Relaxed structures: V4W

Hydrostatic pressure was applied to V4W. The atoms and the lattice relaxed at each pressure.

V4W (R-3m), relaxed in PBEsol (VASP):
{"group": "R-3m", "cell": {"a": 4.24, "c": 13.006}, "sites": [["V", "6c", 0, 0, 0.1985], ["V", "6c", 0, 0, 0.4012], ["W", "3a", 0, 0, 0]]}

V4W (R-3m), at 1.5 GPa, relaxed in r2SCAN (VASP):
{"group": "R-3m", "cell": {"a": 4.269, "c": 13.05}, "sites": [["V", "6c", 0, 0, 0.1981], ["V", "6c", 0, 0, 0.4011], ["W", "3a", 0, 0, 0]]}

V4W (R-3m), at 1.5 GPa, relaxed in PBEsol (VASP):
{"group": "R-3m", "cell": {"a": 4.231, "c": 12.977}, "sites": [["V", "6c", 0, 0, 0.1985], ["V", "6c", 0, 0, 0.4013], ["W", "3a", 0, 0, 0]]}

V4W (R-3m), at 3 GPa, relaxed in r2SCAN (VASP):
{"group": "R-3m", "cell": {"a": 4.259, "c": 13.023}, "sites": [["V", "6c", 0, 0, 0.1982], ["V", "6c", 0, 0, 0.4012], ["W", "3a", 0, 0, 0]]}

V4W (R-3m), at 3 GPa, relaxed in PBEsol (VASP):
{"group": "R-3m", "cell": {"a": 4.221, "c": 12.951}, "sites": [["V", "6c", 0, 0, 0.1986], ["V", "6c", 0, 0, 0.4014], ["W", "3a", 0, 0, 0]]}

V4W (R-3m), at 4.5 GPa, relaxed in r2SCAN (VASP):
{"group": "R-3m", "cell": {"a": 4.25, "c": 12.997}, "sites": [["V", "6c", 0, 0, 0.1983], ["V", "6c", 0, 0, 0.4012], ["W", "3a", 0, 0, 0]]}

V4W (R-3m), at 4.5 GPa, relaxed in PBEsol (VASP):
{"group": "R-3m", "cell": {"a": 4.212, "c": 12.924}, "sites": [["V", "6c", 0, 0, 0.1987], ["V", "6c", 0, 0, 0.4014], ["W", "3a", 0, 0, 0]]}
